Crystal record: BaTi2Cr2O9 (Pmmn)

The starting structure is that of BaTi4O9 (Pmmn), with the Ti on one of its sites replaced by Cr.

VASP relaxed the atoms and the lattice in PBE+U, with PBE PAW potentials (O, Ti_pv, Cr_pv, Ba_sv_GW), a 520 eV cutoff, Gaussian smearing of 0.05 eV, U = 3.7 eV on Cr d and 6×2×4 k-points along the computed cell's own vectors. r2SCAN was run once at that geometry, with no U, from the same starting spins. Its potential for Cr has the 3p shell in the core. The spins are collinear and spin–orbit coupling is left out, so no moment has an orbital part. An atom's moment is the part within a sphere round it, so the atoms' moments needn't add up to the cell's. In a test, such moments on V to Ni lay typically 0.2 to 0.4 μB from measured ordered moments. In a test, a search of spin orders like the one below ended with antiparallel spins for three in four known antiferromagnets, and with parallel ones for seven in eight ferromagnets.

Computing times, on virtual CPUs of a shared server
Method | k-points | Work | Runs | Total CPU time
PBE+U (VASP) | 6×2×4 | 1 cell of 28 atoms, relaxed | 5 | 22 h
r2SCAN (VASP) | 6×2×4 | 1 cell of 28 atoms, fixed geometry | 1 | 2.2 h
A total includes any relaxation, mostly from another method's geometry, and further runs for band edges, spin states, other properties or references, whose cells and meshes can differ.

The PBE+U formation energy is against the pure elements, each relaxed by the same method but with no U on Cr. It includes the fitted corrections of Wang et al. (2021) that the Materials Project uses: −0.687 eV for each O and −1.999 eV for each Cr. In a test on known compounds, such values lay typically 0.05 eV per atom from measured enthalpies, and over 0.18 in one case of ten. It doesn't show whether the crystal is stable against other compounds.

The crystal is orthorhombic, Pmmn (No. 59, origin choice 1), with a = 3.789 Å, b = 14.543 Å, c = 6.285 Å. These and the sites are of the conventional cell, and the computed one has 28 atoms.

Element | Site | Position | Spin moment in PBE+U (μB) | Spin moment in r2SCAN (μB)
O | 2a | 0, 0, 0.3488 | −0.10 | −0.21
O | 4e | 0, 0.1559, 0.5506 | −0.03 | −0.01
O | 4e | 0, 0.0990, 0.9483 | −0.04 | 0.00
O | 4e | 0, 0.2571, 0.1545 | −0.02 | −0.01
O | 4e | 0, 0.3557, 0.7506 | −0.10 | −0.14
Ti | 4e | 0, 0.2126, 0.7986 | 0.03 | 0.06
Cr | 4e | 0, 0.1209, 0.2447 | 2.19 | 2.17
Ba | 2b | 0, 1/2, 0.3072 | 0.00 | 0.00

Net spin moment of the 28-atom cell: PBE+U gives 8.00 μB, r2SCAN gives 8.00 μB
Formation energy: PBE+U gives −2.846 eV/atom
Volume: PBE+U gives 12.37 Å³ per atom

In PBE+U the state given has parallel spins, and a gap at the computed k-points. Its spins started with sizes of 0.6 μB on Ti and 4 μB on Cr. The crystal was first relaxed from a start with parallel spins, and two other patterns of signs were then tried at that geometry. The first state is the one given. The nearest other had antiparallel spins that cancel, and lay 2 meV per atom of Cr above it. So small a difference leaves the true order open. The relaxation kept the symmetry of the atoms and their starting spins. Any distortions of under 0.02 Å were then averaged out.